Relaxed structures from a DFT study of Ru on W's site in WO3 (P21/c)

They can include metastable forms and reference structures, such as a clean host or a free molecule. Learned potentials proposed many of the starting structures, and made any amorphous part.

A periodic cell (O48RuW15, charge +2), relaxed in r2SCAN:
64
Lattice="0 -10.3897 0 10.5708 0 0.0118 5.0934 -5.1948 7.7434" pbc="T T T"
O 6.55 -8.823 0.01
O 9.336 -6.797 0.038
O 1.274 -3.616 0.004
O 3.969 -1.554 0.044
O 1.326 -8.784 0.072
O 3.915 -6.795 0.095
O 9.251 -1.523 0.136
Ru 1.281 -9.149 1.746
W 6.426 -9.039 1.746
O 7.699 -5.458 1.734
O 4.997 -4.987 1.712
W 6.556 -4.06 1.69
O 2.313 -10.563 1.767
O 7.679 -10.574 1.801
O 4.966 -10.142 1.777
O 10.349 -10.047 1.807
W 9.268 -6.653 1.785
O 2.372 -5.379 1.811
O 10.291 -4.942 1.787
W 11.715 -3.811 1.753
W 4.034 -1.483 1.8
O 8.145 -8.039 2.117
O 2.826 -2.808 2.126
O 5.55 -2.377 2.133
O 10.772 -2.245 2.139
W 9.032 -11.741 2.236
O 2.782 -8.068 2.163
O 10.864 -7.565 2.173
O 5.459 -7.523 2.152
W 3.791 -6.469 2.204
O 8.104 -2.869 2.249
O 6.47 -4.227 3.806
O 3.871 -11.432 3.863
O 11.779 -9.366 3.869
O 6.494 -9.322 3.859
O 3.853 -6.217 3.933
O 9.175 -6.237 3.885
O 11.778 -4.105 3.864
O 9.143 -11.385 3.955
W 6.471 -3.842 5.511
O 4.911 -13.251 5.644
O 10.167 -13.21 5.644
O 7.557 -12.793 5.591
W 3.894 -11.552 5.629
W 6.451 -8.963 5.586
W 11.761 -9.008 5.593
O 7.568 -7.566 5.642
O 12.865 -7.578 5.641
W 9.181 -6.357 5.644
W 11.729 -3.764 5.594
O 12.862 -12.769 5.673
O 4.884 -8.011 5.661
O 10.187 -8.032 5.677
O 5.39 -10.627 5.999
O 13.279 -10.201 6.013
O 10.672 -5.423 6.02
O 7.975 -4.986 6.019
W 9.117 -11.585 6.119
O 10.642 -10.611 6.094
O 7.96 -10.186 6.07
W 14.408 -6.388 6.146
O 5.376 -5.408 6.085
O 13.26 -4.991 6.066
O 11.739 -8.842 7.734

A periodic cell (O48RuW15, charge +2), relaxed in HSE06:
64
Lattice="0 -10.3897 0 10.5708 0 0.0118 5.0934 -5.1948 7.7434" pbc="T T T"
O 1.311 -8.749 0.082
O 3.924 -6.789 0.053
O 9.343 -6.78 0.098
O 3.95 -1.475 0.089
O 9.241 -1.526 0.092
O 5.051 -10.175 1.735
O 10.363 -10.114 1.744
W 6.567 -9.157 1.682
Ru 1.161 -9.094 1.717
O 10.386 -5.061 1.747
O 5.039 -5.021 1.657
W 1.282 -3.97 1.675
W 6.423 -3.933 1.675
O 7.752 -10.56 1.764
O 2.357 -10.375 1.807
O 7.692 -5.375 1.754
O 2.51 -5.285 1.781
O 8.14 -7.986 2.141
O 5.492 -7.576 2.107
O 2.724 -2.63 2.125
O 10.707 -2.383 2.092
W 9.133 -11.866 2.214
W 3.947 -11.712 2.221
O 2.757 -7.962 2.182
O 10.861 -7.659 2.195
W 3.925 -6.627 2.216
W 9.08 -6.446 2.179
O 8.032 -2.85 2.225
O 5.433 -2.385 2.174
O 6.495 -9.328 3.827
O 6.432 -4.235 3.775
O 11.784 -4.113 3.826
O 3.891 -11.38 3.92
O 9.185 -11.437 3.9
O 11.748 -9.368 3.863
O 3.943 -6.245 3.911
O 9.177 -6.214 3.894
W 6.475 -8.99 5.536
W 6.462 -3.843 5.46
W 11.757 -3.789 5.536
O 4.984 -13.173 5.625
O 10.255 -13.157 5.631
O 7.642 -12.891 5.553
O 12.959 -12.853 5.626
W 11.751 -9.007 5.561
O 4.974 -7.955 5.649
O 7.668 -7.654 5.611
O 12.955 -7.678 5.613
O 10.255 -7.949 5.671
O 5.307 -10.545 6.021
O 7.891 -10.292 5.99
O 10.586 -5.339 6.025
O 7.883 -5.072 5.998
O 13.189 -5.096 5.984
W 9.128 -11.61 6.095
W 14.436 -11.603 6.124
O 10.576 -10.546 6.068
O 13.185 -10.293 6.071
W 9.144 -6.401 6.106
W 14.423 -6.407 6.113
O 5.313 -5.331 6.084
O 11.734 -14.038 7.721
O 6.433 -8.849 7.712
O 11.699 -8.791 7.733

A periodic cell (O48RuW15, charge +1, net moment 1 μB), relaxed in HSE06:
64
Lattice="0 -10.3897 0 10.5708 0 0.0118 5.0934 -5.1948 7.7434" pbc="T T T"
O 3.935 -6.767 0.032
O 9.286 -6.78 0.044
O 3.948 -1.54 0.05
O 1.334 -8.742 0.083
O 9.272 -1.502 0.066
W 6.544 -4.032 1.627
O 7.769 -10.504 1.748
O 5.051 -10.22 1.7
Ru 1.27 -9.141 1.701
W 6.517 -9.149 1.66
O 7.756 -5.351 1.692
O 2.46 -5.33 1.749
O 5.056 -5.038 1.684
O 10.351 -5.026 1.714
W 1.236 -3.961 1.655
O 2.361 -10.518 1.759
O 10.392 -10.135 1.775
O 5.431 -7.602 2.1
O 2.757 -2.737 2.128
O 5.455 -2.43 2.148
O 10.716 -2.387 2.106
W 3.979 -11.811 2.192
W 9.164 -11.791 2.196
O 2.759 -7.989 2.157
O 8.034 -7.938 2.152
O 10.734 -7.625 2.162
W 3.894 -6.579 2.19
W 9.23 -6.598 2.207
O 8.032 -2.769 2.151
O 6.464 -9.349 3.82
O 11.79 -9.333 3.824
O 6.495 -4.214 3.768
O 11.76 -4.152 3.823
O 3.897 -11.417 3.887
O 9.178 -11.421 3.898
O 3.902 -6.232 3.895
O 9.174 -6.212 3.905
W 6.48 -3.836 5.449
W 6.448 -8.987 5.522
W 11.764 -8.998 5.534
W 11.732 -3.789 5.525
O 4.98 -13.188 5.609
O 10.231 -13.164 5.602
O 7.634 -12.861 5.559
O 12.934 -12.849 5.581
O 4.946 -7.961 5.619
O 10.24 -7.965 5.621
O 7.636 -7.641 5.575
O 12.936 -7.644 5.605
O 5.309 -10.557 6.01
O 10.59 -10.551 6.02
O 7.9 -10.264 5.982
O 13.194 -10.276 6.003
O 10.584 -5.356 6.027
O 5.326 -5.336 6.038
O 7.888 -5.057 6.02
O 13.196 -5.069 5.99
W 9.125 -11.589 6.071
W 14.429 -11.615 6.081
W 9.138 -6.418 6.075
W 14.421 -6.385 6.09
O 11.699 -14.022 7.696
O 6.415 -8.83 7.691
O 11.696 -8.821 7.679

A periodic cell (O48RuW15, net moment 2 μB), relaxed in HSE06:
64
Lattice="0 -10.3897 0 10.5708 0 0.0118 5.0934 -5.1948 7.7434" pbc="T T T"
O 3.954 -6.787 0.046
O 9.221 -6.737 0.04
O 3.979 -1.601 0.012
O 1.356 -8.79 0.073
O 9.287 -1.532 0.074
W 6.463 -3.956 1.644
O 2.519 -10.561 1.695
O 7.85 -10.463 1.735
O 5.144 -10.259 1.707
W 6.557 -9.159 1.66
Ru 1.266 -9.119 1.738
O 2.433 -5.372 1.732
O 7.724 -5.272 1.747
O 5.028 -5.049 1.704
O 10.336 -4.989 1.714
W 1.262 -3.977 1.656
O 10.457 -10.182 1.811
O 5.401 -7.633 2.129
O 10.659 -7.584 2.107
O 5.408 -2.425 2.106
O 10.718 -2.4 2.134
W 9.183 -11.802 2.22
W 3.85 -11.737 2.183
O 2.735 -7.976 2.208
O 7.987 -7.884 2.169
W 3.905 -6.591 2.212
W 9.195 -6.542 2.206
O 2.748 -2.791 2.164
O 8.009 -2.729 2.157
O 6.489 -9.373 3.83
O 11.815 -9.353 3.838
O 6.461 -4.174 3.814
O 11.762 -4.186 3.837
O 3.893 -11.425 3.903
O 9.172 -11.432 3.925
O 3.897 -6.222 3.916
O 9.174 -6.184 3.92
W 6.458 -9.004 5.531
W 11.755 -9.003 5.54
W 6.471 -3.836 5.505
W 11.74 -3.808 5.536
O 10.233 -13.178 5.609
O 7.635 -12.86 5.595
O 12.928 -12.851 5.571
O 4.948 -7.975 5.613
O 10.236 -7.979 5.575
O 7.636 -7.651 5.569
O 12.931 -7.642 5.624
O 4.967 -13.194 5.66
O 5.312 -10.565 6.021
O 10.595 -10.565 6.024
O 7.909 -10.272 6.006
O 13.193 -10.266 5.996
O 5.331 -5.36 6.047
O 10.606 -5.368 6.039
O 7.903 -5.068 6.018
O 13.209 -5.069 6.013
W 9.13 -11.608 6.087
W 14.418 -11.61 6.075
W 9.143 -6.42 6.061
W 14.425 -6.406 6.102
O 11.712 -14.009 7.694
O 6.425 -8.825 7.692
O 11.656 -8.823 7.678

A periodic cell (O48RuW15, charge -1, net moment 3 μB), relaxed in HSE06:
64
Lattice="0 -10.3897 0 10.5708 0 0.0118 5.0934 -5.1948 7.7434" pbc="T T T"
O 1.325 -8.861 0.013
O 4.04 -6.723 0.037
O 9.195 -6.723 0.038
O 3.966 -1.592 0.024
O 9.266 -1.59 0.028
O 2.487 -10.565 1.74
O 7.751 -10.509 1.719
O 10.352 -10.268 1.743
O 5.075 -10.219 1.722
W 6.542 -9.165 1.658
O 2.467 -5.333 1.715
O 10.358 -5.034 1.724
W 1.262 -3.977 1.656
W 6.55 -3.895 1.672
Ru 1.276 -9.115 1.759
O 7.746 -5.293 1.79
O 5.086 -5.012 1.78
O 2.78 -7.916 2.09
O 10.654 -7.614 2.084
O 8.015 -2.706 2.113
O 5.404 -2.405 2.095
W 3.854 -11.727 2.19
W 9.267 -11.708 2.193
O 8 -7.927 2.157
O 5.44 -7.612 2.158
W 3.95 -6.557 2.202
W 9.191 -6.558 2.206
O 2.735 -2.775 2.16
O 10.705 -2.455 2.166
O 6.495 -9.388 3.837
O 11.785 -9.334 3.818
O 11.778 -4.205 3.847
O 3.905 -11.438 3.917
O 9.153 -11.427 3.919
O 3.874 -6.225 3.923
O 9.192 -6.231 3.928
O 6.494 -4.11 3.891
W 6.45 -9.002 5.534
W 11.756 -9.018 5.531
W 11.734 -3.809 5.542
O 10.212 -13.198 5.592
O 12.899 -12.834 5.578
O 4.931 -8 5.584
O 10.219 -8.007 5.61
O 7.615 -7.639 5.577
O 12.899 -7.631 5.603
W 6.47 -3.824 5.6
O 4.929 -13.195 5.679
O 7.62 -12.826 5.671
O 5.325 -10.577 6.034
O 10.624 -10.583 5.975
O 7.929 -10.246 6.015
O 13.209 -10.249 5.961
O 5.329 -5.391 6.03
O 10.618 -5.388 6.041
O 7.93 -5.069 6.005
O 13.211 -5.052 6.027
W 9.132 -11.6 6.068
W 14.426 -11.62 6.072
W 9.15 -6.432 6.066
W 14.41 -6.41 6.073
O 11.679 -14.004 7.69
O 11.684 -8.851 7.686
O 6.4 -8.816 7.689

A periodic cell (O48RuW15, charge -2, net moment 2 μB), relaxed in HSE06:
64
Lattice="0 -10.3897 0 10.5708 0 0.0118 5.0934 -5.1948 7.7434" pbc="T T T"
O 4.035 -6.725 0.023
O 9.182 -6.721 0.023
O 3.963 -1.595 0.019
O 9.257 -1.6 0.024
O 7.742 -10.528 1.717
O 5.11 -10.24 1.726
Ru 1.282 -9.088 1.74
W 6.564 -9.129 1.661
O 2.465 -5.331 1.71
O 10.368 -5.051 1.721
W 1.277 -3.938 1.66
W 6.558 -3.881 1.682
O 2.524 -10.571 1.754
O 10.357 -10.324 1.754
O 7.727 -5.319 1.795
O 5.09 -5.027 1.782
O 2.776 -7.884 2.094
O 5.42 -7.635 2.147
O 10.598 -7.633 2.074
O 8.004 -2.73 2.113
O 5.39 -2.439 2.092
W 3.857 -11.688 2.185
W 9.261 -11.675 2.187
O 7.982 -7.933 2.153
W 3.937 -6.541 2.205
W 9.211 -6.527 2.203
O 2.725 -2.78 2.159
O 10.672 -2.506 2.17
O 6.499 -9.393 3.848
O 11.788 -9.308 3.814
O 3.914 -11.434 3.924
O 9.149 -11.424 3.924
O 3.877 -6.222 3.935
O 9.2 -6.229 3.935
O 11.782 -4.221 3.858
O 6.493 -4.113 3.926
W 6.453 -8.999 5.541
W 11.756 -9.015 5.533
W 11.736 -3.81 5.547
O 10.209 -13.206 5.591
O 12.889 -12.824 5.569
O 4.924 -8.011 5.582
O 10.211 -8.016 5.612
O 7.609 -7.629 5.574
O 12.888 -7.62 5.607
W 6.468 -3.814 5.643
O 4.913 -13.196 5.675
O 7.616 -12.806 5.665
O 13.215 -10.239 5.949
O 5.333 -10.581 6.043
O 10.632 -10.591 5.967
O 7.94 -10.23 6.02
O 5.335 -5.407 6.037
O 7.951 -5.062 6.004
O 13.224 -5.04 6.033
W 9.132 -11.599 6.056
W 14.428 -11.618 6.058
W 9.153 -6.43 6.06
W 14.411 -6.411 6.066
O 10.632 -5.398 6.053
O 6.424 -14.062 7.718
O 11.689 -13.996 7.684
O 11.689 -8.861 7.683
O 6.402 -8.804 7.684

A periodic cell (O48RuW15, charge -3, net moment 1 μB), relaxed in HSE06:
64
Lattice="0 -10.3897 0 10.5708 0 0.0118 5.0934 -5.1948 7.7434" pbc="T T T"
O 4.065 -6.697 0.025
O 3.966 -1.565 0.015
O 9.292 -1.571 0.029
O 7.726 -10.542 1.703
O 5.105 -10.225 1.733
W 6.575 -9.114 1.661
O 2.437 -5.347 1.696
O 10.355 -5.02 1.731
W 1.284 -3.92 1.661
O 2.518 -10.594 1.778
O 10.349 -10.308 1.794
Ru 1.271 -9.1 1.775
O 5.059 -5.027 1.85
W 6.547 -3.895 1.752
O 7.703 -5.346 1.872
O 2.768 -7.906 2.036
O 10.597 -7.619 1.992
O 7.998 -7.953 2.126
O 2.749 -2.798 2.136
O 8.036 -2.749 2.094
O 5.417 -2.432 2.085
W 3.863 -11.672 2.16
W 9.25 -11.676 2.184
O 5.415 -7.636 2.158
W 3.916 -6.551 2.197
W 9.232 -6.52 2.177
O 10.694 -2.481 2.179
O 6.516 -9.386 3.847
O 11.787 -9.239 3.829
O 3.928 -11.445 3.918
O 9.117 -11.426 3.921
O 3.795 -6.273 3.931
O 9.254 -6.291 3.932
O 11.794 -4.212 3.854
O 6.504 -4.053 3.96
W 6.444 -8.982 5.54
W 11.727 -3.793 5.545
O 10.196 -13.215 5.581
O 12.866 -12.801 5.568
W 11.761 -9.05 5.563
O 4.905 -8.027 5.571
O 7.592 -7.61 5.58
W 6.477 -14.215 5.744
O 4.878 -13.196 5.68
O 7.617 -12.764 5.697
O 10.199 -8.042 5.669
O 12.862 -7.609 5.689
O 10.642 -10.617 5.919
O 13.234 -10.227 5.908
O 7.999 -5.064 5.941
W 14.459 -11.633 6.027
O 5.36 -10.586 6.031
O 7.962 -10.19 6.037
W 9.183 -6.438 6.038
O 5.328 -5.444 5.954
O 10.666 -5.407 6.042
O 13.24 -5.009 6.044
W 9.099 -11.595 6.051
W 14.384 -6.408 6.059
O 6.425 -14.142 7.618
O 11.674 -13.988 7.68
O 14.256 -11.866 7.75
O 11.682 -8.942 7.731
O 6.388 -8.79 7.681

A periodic cell (O48RuW15, charge -4), relaxed in HSE06:
64
Lattice="0 -10.3897 0 10.5708 0 0.0118 5.0934 -5.1948 7.7434" pbc="T T T"
O 4.059 -6.691 0.006
O 6.58 -3.775 0.008
O 9.293 -1.562 0.019
O 3.948 -1.543 0.014
O 7.716 -10.546 1.689
O 5.102 -10.216 1.727
W 6.576 -9.104 1.655
O 2.442 -5.342 1.695
O 10.369 -5.032 1.725
W 1.286 -3.911 1.655
O 2.52 -10.572 1.832
O 10.348 -10.322 1.799
Ru 1.281 -9.096 1.822
W 6.556 -3.9 1.791
O 7.708 -5.368 1.887
O 5.059 -5.024 1.87
O 2.78 -7.895 2.033
O 10.608 -7.633 2.009
O 8.012 -7.971 2.123
O 5.421 -7.633 2.15
O 2.745 -2.787 2.131
O 8.035 -2.768 2.08
O 5.414 -2.425 2.083
W 3.872 -11.666 2.161
W 9.252 -11.663 2.153
W 3.909 -6.551 2.192
W 9.241 -6.524 2.172
O 10.694 -2.489 2.165
O 6.516 -9.384 3.841
O 3.946 -11.45 3.929
O 9.102 -11.442 3.907
O 11.791 -9.212 3.853
O 3.781 -6.285 3.946
O 9.267 -6.298 3.936
O 11.799 -4.21 3.85
O 6.506 -4.046 3.947
W 6.45 -8.979 5.536
W 11.729 -3.789 5.542
O 10.194 -13.225 5.574
O 12.862 -12.793 5.564
W 11.745 -9.062 5.588
O 4.904 -8.036 5.572
O 7.584 -7.593 5.57
O 4.868 -13.201 5.692
O 7.606 -12.746 5.686
O 10.186 -8.042 5.692
O 12.853 -7.606 5.724
W 6.454 -14.236 5.773
O 10.635 -10.636 5.891
O 13.242 -10.227 5.915
O 5.328 -5.454 5.935
O 8.011 -5.051 5.933
W 9.071 -11.607 6.026
W 14.463 -11.627 6.022
O 5.372 -10.587 6.033
O 7.967 -10.166 6.028
W 9.184 -6.43 6.03
W 14.366 -6.416 6.033
O 10.676 -5.409 6.042
O 13.243 -4.995 6.04
O 6.432 -14.162 7.594
O 11.675 -13.978 7.672
O 6.395 -8.786 7.673
O 14.264 -11.869 7.751

A periodic cell (O48RuW15, charge +2), relaxed in DD-RSH-CAM:
64
Lattice="0 -10.3897 0 10.5708 0 0.0118 5.0934 -5.1948 7.7434" pbc="T T T"
O 3.917 -6.722 0.043
O 1.308 -8.825 0.095
O 9.352 -6.716 0.092
O 9.236 -1.453 0.085
O 3.952 -1.395 0.079
W 6.574 -9.151 1.688
Ru 1.154 -9.114 1.713
O 5.086 -5.063 1.686
W 1.292 -3.971 1.684
W 6.419 -3.938 1.67
O 7.789 -10.516 1.822
O 5.087 -10.208 1.791
O 10.407 -10.154 1.775
O 7.737 -5.324 1.802
O 2.56 -5.23 1.845
O 10.445 -5.115 1.799
O 2.375 -10.32 1.865
O 10.65 -2.436 2.042
O 2.726 -7.917 2.134
O 8.117 -7.946 2.082
O 5.457 -7.609 2.058
O 2.672 -2.562 2.065
O 5.372 -2.429 2.12
W 3.946 -11.709 2.212
O 10.854 -7.711 2.165
W 3.916 -6.632 2.212
W 9.082 -6.434 2.176
O 7.977 -2.798 2.182
W 9.122 -1.479 2.206
O 6.494 -9.248 3.839
O 6.422 -4.165 3.772
O 11.782 -4.036 3.836
O 9.2 -11.504 3.891
O 3.887 -11.449 3.908
O 11.744 -9.314 3.874
O 3.954 -6.315 3.906
O 9.177 -6.28 3.885
W 6.483 -8.988 5.547
W 6.464 -3.84 5.457
W 11.764 -3.787 5.545
O 7.692 -12.952 5.599
W 11.755 -9.005 5.568
O 5.041 -13.125 5.664
O 10.313 -13.107 5.683
O 13.012 -12.913 5.682
O 5.031 -7.907 5.706
O 10.311 -7.896 5.71
O 7.722 -7.715 5.674
O 13.006 -7.736 5.659
O 7.835 -10.354 5.932
O 13.137 -5.155 5.927
O 7.827 -5.135 5.939
O 5.248 -10.495 5.975
O 10.517 -10.493 6.028
O 13.135 -10.35 6.026
O 5.257 -5.282 6.042
O 10.528 -5.288 5.975
W 9.122 -11.607 6.09
W 14.433 -11.599 6.123
W 9.141 -6.394 6.103
W 14.417 -6.405 6.11
O 11.732 -14.112 7.733
O 6.44 -8.927 7.728
O 11.698 -8.85 7.733

A periodic cell (O48RuW15, charge +1, net moment 1 μB), relaxed in DD-RSH-CAM:
64
Lattice="0 -10.3897 0 10.5708 0 0.0118 5.0934 -5.1948 7.7434" pbc="T T T"
O 3.941 -6.683 0.017
O 9.283 -6.703 0.027
O 3.954 -1.459 0.047
O 1.331 -8.822 0.084
O 9.265 -1.419 0.062
W 6.551 -4.061 1.62
W 6.526 -9.154 1.662
O 7.786 -5.327 1.725
O 5.097 -5.072 1.704
W 1.241 -3.974 1.657
O 2.43 -10.487 1.806
O 7.783 -10.494 1.804
O 5.103 -10.266 1.75
O 10.38 -10.177 1.807
Ru 1.278 -9.109 1.794
O 2.503 -5.278 1.813
O 10.389 -5.055 1.769
O 5.4 -7.639 2.048
O 10.663 -2.429 2.043
O 2.748 -7.902 2.116
O 8.004 -7.91 2.096
O 10.674 -7.622 2.125
O 7.987 -2.769 2.117
O 2.734 -2.696 2.065
O 5.442 -2.487 2.107
W 4.012 -11.843 2.175
W 9.131 -11.832 2.18
W 3.904 -6.576 2.201
W 9.225 -6.602 2.212
O 6.459 -9.266 3.83
O 11.776 -9.268 3.837
O 6.488 -4.159 3.768
O 11.755 -4.071 3.83
O 3.899 -11.485 3.862
O 9.19 -11.49 3.871
O 3.935 -6.281 3.906
O 9.15 -6.275 3.912
W 6.481 -3.826 5.448
W 6.453 -8.985 5.533
W 11.738 -3.785 5.532
O 5.029 -13.136 5.638
O 7.684 -12.913 5.597
O 12.98 -12.901 5.634
W 11.765 -8.991 5.554
O 7.685 -7.695 5.642
O 10.285 -13.113 5.654
O 4.999 -7.91 5.679
O 10.293 -7.911 5.675
O 12.983 -7.697 5.658
O 7.848 -10.32 5.918
O 13.142 -10.325 5.939
O 13.146 -5.124 5.928
O 5.252 -10.507 5.957
O 10.534 -10.498 5.966
O 5.272 -5.281 6.004
O 10.527 -5.305 5.974
O 7.836 -5.108 5.97
W 9.118 -11.583 6.064
W 14.422 -11.607 6.073
W 9.13 -6.405 6.07
W 14.418 -6.376 6.082
O 11.702 -14.099 7.704
O 6.416 -8.912 7.699
O 11.705 -8.897 7.675

A periodic cell (O48RuW15, net moment 2 μB), relaxed in DD-RSH-CAM:
64
Lattice="0 -10.3897 0 10.5708 0 0.0118 5.0934 -5.1948 7.7434" pbc="T T T"
O 3.977 -6.692 0.028
O 9.242 -6.682 0.035
O 3.961 -1.502 0.014
O 9.266 -1.477 0.044
O 1.304 -8.839 0.054
W 6.493 -3.965 1.647
W 6.552 -9.165 1.66
O 5.099 -5.077 1.742
W 1.265 -3.984 1.656
O 2.543 -10.489 1.787
O 7.861 -10.428 1.792
O 5.17 -10.289 1.758
O 10.457 -10.266 1.802
O 2.5 -5.297 1.789
O 7.781 -5.232 1.792
O 10.399 -5.061 1.765
Ru 1.248 -9.159 1.876
O 5.364 -2.462 2.048
O 2.723 -7.895 2.111
O 7.951 -7.847 2.11
O 5.383 -7.662 2.077
O 10.613 -7.662 2.11
O 2.698 -2.72 2.111
O 7.967 -2.676 2.094
O 10.66 -2.461 2.08
W 9.188 -11.792 2.202
W 3.867 -11.741 2.19
W 3.916 -6.597 2.207
W 9.2 -6.563 2.205
O 6.482 -9.297 3.84
O 6.466 -4.091 3.807
O 11.761 -4.112 3.846
O 3.899 -11.491 3.898
O 9.175 -11.506 3.908
O 11.796 -9.299 3.86
O 3.918 -6.287 3.914
O 9.174 -6.267 3.911
W 6.462 -9 5.537
W 6.466 -3.824 5.5
W 11.744 -3.804 5.543
O 12.969 -12.898 5.628
W 11.759 -8.998 5.584
O 10.289 -7.936 5.64
O 7.684 -7.703 5.626
O 5.003 -13.147 5.673
O 10.28 -13.135 5.652
O 7.673 -12.913 5.664
O 5 -7.929 5.658
O 12.972 -7.697 5.665
O 7.863 -10.323 5.943
O 13.149 -10.319 5.95
O 7.855 -5.115 5.941
O 5.261 -10.522 5.974
O 10.548 -10.519 5.972
O 5.285 -5.301 6.019
O 10.551 -5.326 5.987
O 13.162 -5.122 5.95
W 9.128 -11.601 6.072
W 14.417 -11.61 6.078
W 9.131 -6.408 6.061
W 14.423 -6.397 6.084
O 11.707 -14.087 7.699
O 6.423 -8.9 7.697
O 11.676 -8.89 7.677

A periodic cell (O48RuW15, charge -1, net moment 3 μB), relaxed in DD-RSH-CAM:
64
Lattice="0 -10.3897 0 10.5708 0 0.0118 5.0934 -5.1948 7.7434" pbc="T T T"
O 1.321 -8.944 0.042
O 4.041 -6.645 0.027
O 9.197 -6.647 0.027
O 3.967 -1.513 0.013
O 9.27 -1.51 0.02
W 6.547 -9.167 1.661
W 1.265 -3.978 1.658
W 6.557 -3.899 1.667
O 2.542 -10.509 1.803
O 7.795 -10.457 1.776
O 5.129 -10.267 1.769
O 10.398 -10.316 1.81
Ru 1.278 -9.115 1.771
O 2.515 -5.278 1.772
O 7.795 -5.24 1.841
O 5.14 -5.056 1.828
O 10.412 -5.085 1.771
O 2.737 -7.86 2.039
O 10.596 -7.662 2.035
O 5.354 -2.453 2.042
O 7.948 -7.871 2.1
O 5.387 -7.657 2.102
O 2.685 -2.718 2.103
O 7.968 -2.654 2.054
O 10.647 -2.507 2.111
W 3.856 -11.726 2.189
W 9.264 -11.709 2.193
W 3.945 -6.558 2.197
W 9.191 -6.561 2.2
O 6.489 -9.312 3.844
O 11.781 -9.256 3.829
O 3.916 -11.517 3.912
O 9.149 -11.508 3.914
O 3.88 -6.296 3.914
O 9.194 -6.305 3.917
O 11.773 -4.128 3.853
O 6.489 -4.033 3.893
W 6.453 -9 5.539
W 11.762 -9.014 5.536
W 11.737 -3.806 5.547
O 10.259 -13.155 5.642
O 12.944 -12.885 5.634
O 4.979 -7.956 5.633
O 7.66 -7.691 5.631
W 6.475 -3.823 5.592
O 4.98 -13.155 5.738
O 7.664 -12.883 5.734
O 10.267 -7.965 5.663
O 12.946 -7.683 5.66
O 10.572 -10.539 5.924
O 13.162 -10.303 5.903
O 7.881 -5.118 5.948
O 5.275 -10.535 5.982
O 7.881 -10.3 5.958
O 5.283 -5.343 5.982
O 10.567 -5.346 5.988
O 13.167 -5.103 5.969
W 9.13 -11.595 6.064
W 14.423 -11.617 6.068
W 9.145 -6.429 6.062
W 14.409 -6.404 6.068
O 11.679 -14.08 7.696
O 6.399 -8.891 7.694
O 11.685 -8.927 7.692

A periodic cell (O48RuW15, charge -2, net moment 2 μB), relaxed in DD-RSH-CAM:
64
Lattice="0 -10.3897 0 10.5708 0 0.0118 5.0934 -5.1948 7.7434" pbc="T T T"
O 4.041 -6.644 0.016
O 9.183 -6.642 0.016
O 3.966 -1.516 0.012
O 9.262 -1.52 0.018
Ru 1.282 -9.09 1.738
W 6.566 -9.134 1.662
W 1.277 -3.943 1.661
W 6.56 -3.886 1.68
O 2.58 -10.523 1.808
O 7.79 -10.473 1.776
O 10.398 -10.37 1.815
O 5.163 -10.288 1.773
O 2.511 -5.277 1.77
O 5.144 -5.072 1.834
O 10.422 -5.101 1.769
O 7.777 -5.26 1.851
O 2.742 -7.833 2.036
O 10.542 -7.676 2.023
O 5.34 -2.487 2.039
O 7.93 -7.875 2.097
O 5.372 -7.681 2.092
O 2.675 -2.724 2.101
O 7.954 -2.674 2.056
O 10.619 -2.554 2.112
W 3.861 -11.689 2.188
W 9.263 -11.681 2.19
W 3.935 -6.546 2.202
W 9.21 -6.535 2.201
O 11.781 -9.232 3.82
O 3.922 -11.511 3.92
O 9.149 -11.501 3.92
O 6.491 -9.316 3.852
O 3.878 -6.298 3.928
O 9.205 -6.306 3.927
O 11.774 -4.142 3.861
O 6.485 -4.036 3.937
W 6.456 -8.997 5.544
W 11.759 -9.012 5.533
O 10.256 -13.163 5.641
O 12.933 -12.874 5.627
O 4.97 -7.968 5.634
O 7.653 -7.68 5.63
W 6.472 -3.809 5.647
W 11.739 -3.806 5.551
O 4.959 -13.152 5.734
O 7.664 -12.859 5.725
O 10.257 -7.975 5.665
O 12.934 -7.675 5.663
O 10.582 -10.546 5.916
O 13.166 -10.292 5.888
O 7.905 -5.113 5.945
O 5.284 -10.538 5.992
O 7.892 -10.283 5.963
O 5.285 -5.361 5.987
O 10.584 -5.355 6
O 13.177 -5.093 5.975
W 9.13 -11.593 6.053
W 14.423 -11.612 6.056
W 9.148 -6.424 6.056
W 14.408 -6.406 6.063
O 6.428 -14.139 7.726
O 11.689 -14.074 7.689
O 6.402 -8.882 7.689
O 11.69 -8.939 7.69

A periodic cell (O48RuW15, charge -3, net moment 1 μB), relaxed in DD-RSH-CAM:
64
Lattice="0 -10.3897 0 10.5708 0 0.0118 5.0934 -5.1948 7.7434" pbc="T T T"
O 4.072 -6.616 0.019
O 3.97 -1.489 0.007
O 9.297 -1.489 0.022
W 6.575 -9.118 1.66
W 1.284 -3.925 1.66
O 2.575 -10.548 1.822
O 7.772 -10.487 1.761
O 5.158 -10.274 1.779
Ru 1.272 -9.1 1.774
O 2.482 -5.295 1.755
O 10.407 -5.071 1.779
W 6.548 -3.899 1.752
O 10.386 -10.353 1.853
O 10.539 -7.659 1.947
O 7.755 -5.286 1.927
O 5.112 -5.074 1.903
O 2.737 -7.854 1.977
O 7.985 -2.692 2.039
O 5.367 -2.481 2.033
O 7.942 -7.893 2.073
O 5.367 -7.681 2.103
O 2.699 -2.743 2.079
O 10.642 -2.529 2.121
W 3.867 -11.672 2.167
W 9.252 -11.68 2.188
W 3.914 -6.556 2.195
W 9.23 -6.528 2.18
O 6.507 -9.309 3.849
O 11.782 -9.169 3.841
O 3.93 -11.518 3.915
O 9.12 -11.5 3.918
O 3.793 -6.352 3.923
O 9.26 -6.37 3.925
O 11.787 -4.134 3.856
O 6.496 -3.983 3.974
W 6.446 -8.979 5.542
W 11.731 -3.79 5.548
O 10.243 -13.172 5.628
O 12.908 -12.85 5.628
W 11.764 -9.046 5.564
O 4.949 -7.985 5.619
O 7.634 -7.661 5.637
O 4.921 -13.152 5.739
O 10.244 -8.004 5.722
O 12.909 -7.664 5.742
W 6.483 -14.213 5.752
O 7.669 -12.816 5.751
O 10.596 -10.572 5.873
O 13.187 -10.28 5.852
O 5.279 -5.399 5.902
O 7.955 -5.116 5.88
W 9.099 -11.59 6.05
W 14.454 -11.627 6.031
O 5.313 -10.545 5.979
O 7.915 -10.242 5.981
W 9.177 -6.433 6.037
O 10.62 -5.368 5.988
O 13.192 -5.061 5.986
W 14.383 -6.403 6.056
O 6.432 -14.207 7.608
O 11.672 -14.065 7.684
O 14.26 -11.79 7.745
O 11.682 -9.014 7.744
O 6.386 -8.868 7.685
